Crystal record: V4Pd5Pt3 (C2)

V4Pd5Pt3 was built from MoPt2 (Immm) by replacing 62.5% of the Pt by Pd in an ordered pattern, then replacing Mo by V.

Method
The geometry is from r2SCAN (VASP, 500 eV cutoff) under symmetry constraints. Values from PBEsol (VASP), the machine-learned potential PET-OMat-S and SOGGA (VASP) follow a separate relaxation.

Computing times, on virtual CPUs of a shared Intel Xeon server
Method | k-points | One run
r2SCAN (VASP) | 7×6×6 | 4 min on 6 CPUs
PBEsol (VASP) | 7×6×6 | 2.8 min on 4 CPUs
SOGGA (VASP) | 7×6×6 | 3 min on 4 CPUs
LAK (VASP) | 7×6×6 | 14 min on 2 CPUs
PET-OMat-S | n/a | under 1 s on 1 CPU
One run is the wall time to compute the 12-atom cell from scratch, at fixed geometry with those k-points, plus any analysis of its bands, orbitals and charges, which differs between methods.

SOGGA is a GGA for solids, which keeps the gradient expansion to second order. The density of states is a broadened average over interpolated bands, and can be 20% or more from the value at the Fermi level itself.

Structure
data_V4Pd5Pt3
_symmetry_space_group_name_H-M 'C2'
_symmetry_Int_Tables_number 5
_cell_length_a 9.014
_cell_length_b 8.328
_cell_length_c 4.65
_cell_angle_alpha 90
_cell_angle_beta 101.29
_cell_angle_gamma 90
loop_
_atom_site_label
_atom_site_fract_x
_atom_site_fract_y
_atom_site_fract_z
V1 0.2474 0.247 0.25
V2 0 0.2524 0.5
V3 0 0.7568 0
Pt1 0.2497 0.4079 0.7482
Pd1 0 0.4154 0
Pd2 0 0.9121 0.5
Pd3 0.2493 0.5859 0.2491
Pd4 0 0.59 0.5
Pt2 0 0.0915 0

Properties
Method | Formation energy (eV/atom) | Volume per atom (Å³) | Bulk modulus (GPa) | Density of states within 0.4 eV of E_F (states/eV per atom)
r2SCAN | −0.425 | 14.27 | n/a | 0.76
PBEsol | −0.425 | 13.96 | n/a | 0.78
PET-OMat-S | −0.402 | 14.54 | 199 | n/a
SOGGA | −0.428 | 13.82 | n/a | 0.77

It has no band gap in r2SCAN.

Stability
At 0 K, PET-OMat-S finds no imaginary vibration in a supercell of 24 atoms.